Crystal record: Zr2GaC (R-3m)

The starting structure is a calculated one from the Alexandria database (agm001951910).

Method
Structure relaxed by r2SCAN in the program VASP. Also run on that structure: WC (GPAW). Relaxed separately: PBEsol (Quantum ESPRESSO) and the machine-learned potential PET-MAD-S 1.6.

Computing times, on virtual CPUs of a shared Intel Xeon server
Method | k-points | One run
r2SCAN (VASP) | 14×14×14 | not given
r2SCAN (GPAW) | 14×14×14 | 9.7 min on 8 CPUs
PBEsol (Quantum ESPRESSO) | 14×14×14 | not given
WC (GPAW) | 14×14×14 | 8.5 min on 2 CPUs
LAK (VASP) | 14×14×14 | not given
MN15-L (VASP) | 14×14×14 | not given
PET-MAD-S 1.6 | n/a | under 1 s on 1 CPU
One run is the wall time to compute the 4-atom cell from scratch, at fixed geometry with those k-points, plus any analysis of its bands, orbitals and charges, which differs between methods.

The formation energy's elemental references include diamond-cubic C. The density of states is a broadened average over interpolated bands, and can be 20% or more from the value at the Fermi level itself.

Structure
data_Zr2GaC
_symmetry_space_group_name_H-M 'R-3m'
_symmetry_Int_Tables_number 166
_cell_length_a 3.333
_cell_length_b 3.333
_cell_length_c 21.029
_cell_angle_alpha 90
_cell_angle_beta 90
_cell_angle_gamma 120
loop_
_atom_site_label
_atom_site_fract_x
_atom_site_fract_y
_atom_site_fract_z
C1 0 0 0.5
Ga1 0 0 0
Zr1 0 0 0.2272

Stability
At 0 K, PET-MAD-S 1.6 finds it unstable, with imaginary vibration in a supercell of 64 atoms (down to 34i cm⁻¹).

Properties
Property | r2SCAN | PBEsol | PET-MAD-S 1.6 | WC
Formation energy (eV/atom) | −0.860 | −0.797 | −0.852 | n/a
Bulk modulus (GPa) | n/a | n/a | 127 | n/a
Density of states within 0.4 eV of E_F (states/eV per atom) | 0.33 | 0.39 | n/a | 0.39